Relaxed structures: BiVO4

Superlattices of BiVO4 and InVO4 were built with (001) interfaces. Each has n planes of Bi and then n of In, and n was varied. Each stands free: its atoms and lattice relaxed, so the two kinds of layer share one in-plane lattice. The two pure crystals are given unstrained, in the same structure.

BiVO4 (I41/a), relaxed in r2SCAN (VASP):
{"group": "I4_1/a", "origin": 2, "cell": {"a": 5.13, "c": 11.619}, "sites": [["Bi", "4b", 0, 0.25, 0.625], ["O", "16f", 0.1395, 0.4991, 0.204], ["V", "4a", 0, 0.25, 0.125]]}

BiVO4 (I41/a), relaxed in LDA+U (VASP):
{"group": "I4_1/a", "origin": 2, "cell": {"a": 5.096, "c": 11.418}, "sites": [["Bi", "4a", 0, 0.25, 0.125], ["O", "16f", 0.1443, 0.4999, 0.7057], ["V", "4b", 0, 0.25, 0.625]]}

InBiV2O8 (I-4), 1 + 1 superlattice, relaxed in PBEsol (GPAW):
{"group": "I-4", "cell": {"a": 5.004, "c": 11.228}, "sites": [["Bi", "2c", 0, 0.5, 0.25], ["In", "2a", 0, 0, 0], ["O", "8g", 0.1408, 0.2472, 0.8341], ["O", "8g", 0.1586, 0.745, 0.4233], ["V", "2b", 0, 0, 0.5], ["V", "2d", 0, 0.5, 0.75]]}

InBiV2O8 (I-4), 1 + 1 superlattice, relaxed in LDA+U (VASP):
{"group": "I-4", "cell": {"a": 4.992, "c": 11.072}, "sites": [["Bi", "2c", 0, 0.5, 0.25], ["In", "2a", 0, 0, 0], ["O", "8g", 0.1445, 0.2467, 0.8357], ["O", "8g", 0.1628, 0.7452, 0.4219], ["V", "2b", 0, 0, 0.5], ["V", "2d", 0, 0.5, 0.75]]}

InBiV2O8 (P2/c), 2 + 2 superlattice, relaxed in PBEsol (GPAW):
{"group": "P2/c", "cell": {"a": 5.054, "b": 11.179, "c": 4.97, "beta": 90.62}, "sites": [["Bi", "2e", 0, 0.3671, 0.25], ["In", "2f", 0.5, 0.1184, 0.25], ["O", "4g", 0.1525, 0.1965, 0.9933], ["O", "4g", 0.2522, 0.4466, 0.8796], ["O", "4g", 0.2562, 0.0376, 0.5793], ["O", "4g", 0.3588, 0.2807, 0.4844], ["V", "2e", 0, 0.1112, 0.75], ["V", "2f", 0.5, 0.361, 0.75]]}

InVO4 (I41/a), relaxed in r2SCAN (VASP):
{"group": "I4_1/a", "origin": 2, "cell": {"a": 4.91, "c": 10.952}, "sites": [["In", "4b", 0, 0.25, 0.625], ["O", "16f", 0.1611, 0.4928, 0.7942], ["V", "4a", 0, 0.25, 0.125]]}
